Relaxed structures: SiO2

One point defect at a time was put into SiO2: O vacancy; Si vacancy. The perfect cell has 24 atoms. Its lattice was held, and the atoms relaxed.

A neutral O vacancy in SiO2 (P41212), 24-atom cell, relaxed in PBEsol (VASP):
23
Lattice="5.0462 -5.0462 0 5.0462 5.0462 0 -5.0462 0 7.0362" pbc="T T T"
Si 3.696 3.676 0.078
O 3.88 2.124 0.509
O 4.132 -2.977 0.643
O 3.827 -0.437 1.152
O 4.137 4.588 1.354
Si 3.809 1.069 1.74
Si 4.137 -3.974 1.939
O 2.385 1.274 2.469
O 2.704 -3.772 2.669
O 5.066 1.271 2.752
Si 1.034 1.452 3.348
Si 1.4 -3.59 3.595
O 1.077 2.975 3.941
O 1.513 -2.099 4.21
O 1.168 0.471 4.644
O 1.494 -4.662 4.808
Si 1.152 -0.993 5.333
Si 1.121 3.92 5.262
O -0.37 -1.243 5.809
O 4.668 -1.087 5.86
O -2.875 -1.624 6.409
O 2.175 -1.058 6.605
Si -1.369 -1.561 7.033

A neutral Si vacancy in SiO2 (P41212), 24-atom cell, spin-polarized, relaxed in PBEsol (VASP):
{"group": "C2", "cell": {"a": 15.778, "b": 7.136, "c": 7.136, "beta": 116.89}, "sites": [["O", "4c", 0.0033, 0.3144, 0.3458], ["O", "4c", 0.0469, 0.856, 0.8845], ["O", "4c", 0.0669, 0.5814, 0.6339], ["O", "4c", 0.0837, 0.1152, 0.1738], ["O", "4c", 0.1637, 0.4484, 0.3094], ["O", "4c", 0.1796, 0.8679, 0.743], ["O", "4c", 0.1895, 0.1865, 0.5786], ["O", "4c", 0.195, 0.6221, 0.0259], ["Si", "2a", 0, 0.9862, 0], ["Si", "4c", 0.1111, 0.2731, 0.3594], ["Si", "4c", 0.1194, 0.7377, 0.8262], ["Si", "4c", 0.2471, 0.5277, 0.2557]]}
